Relaxed structures: Hf2ZrCN2

One point defect at a time was put into Hf2ZrCN2: C vacancy; C-on-N antisite; Zr vacancy. The perfect cell has 24 atoms. Its lattice was held, and the atoms relaxed.

A neutral C vacancy in Hf2ZrCN2 (P-3m1), 24-atom cell, relaxed in r2SCAN (VASP):
{"group": "P-3m1", "cell": {"a": 6.478, "c": 7.928}, "sites": [["C", "3f", 0, 0.5, 0.5], ["Hf", "2d", "1/3", "2/3", 0.662], ["Hf", "6i", 0.1704, 0.3408, 0.3311], ["N", "2d", "1/3", "2/3", 0.1724], ["N", "6i", 0.1665, 0.333, 0.8326], ["Zr", "1a", 0, 0, 0], ["Zr", "3e", 0, 0.5, 0]]}

A neutral C vacancy in Hf2ZrCN2 (P-3m1), 24-atom cell, relaxed in PBE (VASP):
{"group": "P-3m1", "cell": {"a": 6.501, "c": 7.952}, "sites": [["C", "3f", 0, 0.5, 0.5], ["Hf", "2d", "1/3", "2/3", 0.6624], ["Hf", "6i", 0.1706, 0.3413, 0.3307], ["N", "2d", "1/3", "2/3", 0.172], ["N", "6i", 0.1662, 0.3324, 0.8326], ["Zr", "1a", 0, 0, 0], ["Zr", "3e", 0, 0.5, 0]]}

A neutral C-on-N antisite in Hf2ZrCN2 (P-3m1), 24-atom cell, relaxed in r2SCAN (VASP):
{"group": "P3m1", "cell": {"a": 6.478, "c": 7.928}, "sites": [["C", "1a", 0, 0, 0.8336], ["C", "1b", "1/3", "2/3", 0.498], ["C", "3d", 0.3344, 0.1672, 0.4988], ["Hf", "1a", 0, 0, 0.3358], ["Hf", "1c", "2/3", "1/3", 0.6639], ["Hf", "3d", 0.0001, 0.5001, 0.3364], ["Hf", "3d", 0.1662, 0.3324, 0.6652], ["N", "1c", "2/3", "1/3", 0.1697], ["N", "3d", 0.167, 0.3341, 0.1685], ["N", "3d", 0.5001, 0.0002, 0.8322], ["Zr", "1b", "1/3", "2/3", 0], ["Zr", "3d", 0.3312, 0.1656, 0.9985]]}

A neutral C-on-N antisite in Hf2ZrCN2 (P-3m1), 24-atom cell, relaxed in PBE (VASP):
{"group": "P3m1", "cell": {"a": 6.501, "c": 7.952}, "sites": [["C", "1a", 0, 0, 0.834], ["C", "1b", "1/3", "2/3", 0.4982], ["C", "3d", 0.3343, 0.1671, 0.4989], ["Hf", "1a", 0, 0, 0.3356], ["Hf", "1c", "2/3", "1/3", 0.6641], ["Hf", "3d", 0.0001, 0.5, 0.3362], ["Hf", "3d", 0.1662, 0.3325, 0.6653], ["N", "1c", "2/3", "1/3", 0.1692], ["N", "3d", 0.167, 0.334, 0.1679], ["N", "3d", 0.5001, 0.0001, 0.8327], ["Zr", "1b", "1/3", "2/3", 0], ["Zr", "3d", 0.3314, 0.1657, 0.9986]]}

A neutral Zr vacancy in Hf2ZrCN2 (P-3m1), 24-atom cell, relaxed in r2SCAN (VASP):
{"group": "P-3m1", "cell": {"a": 6.478, "c": 7.928}, "sites": [["C", "1b", 0, 0, 0.5], ["C", "3f", 0, 0.5, 0.5], ["Hf", "2d", "1/3", "2/3", 0.659], ["Hf", "6i", 0.1634, 0.3268, 0.3288], ["N", "2d", "1/3", "2/3", 0.1644], ["N", "6i", 0.1745, 0.3489, 0.8259], ["Zr", "3e", 0, 0.5, 0]]}

A neutral Zr vacancy in Hf2ZrCN2 (P-3m1), 24-atom cell, relaxed in PBE (VASP):
{"group": "P-3m1", "cell": {"a": 6.501, "c": 7.952}, "sites": [["C", "1b", 0, 0, 0.5], ["C", "3f", 0, 0.5, 0.5], ["Hf", "2d", "1/3", "2/3", 0.6593], ["Hf", "6i", 0.1635, 0.3271, 0.3288], ["N", "2d", "1/3", "2/3", 0.164], ["N", "6i", 0.1742, 0.3484, 0.8268], ["Zr", "3e", 0, 0.5, 0]]}
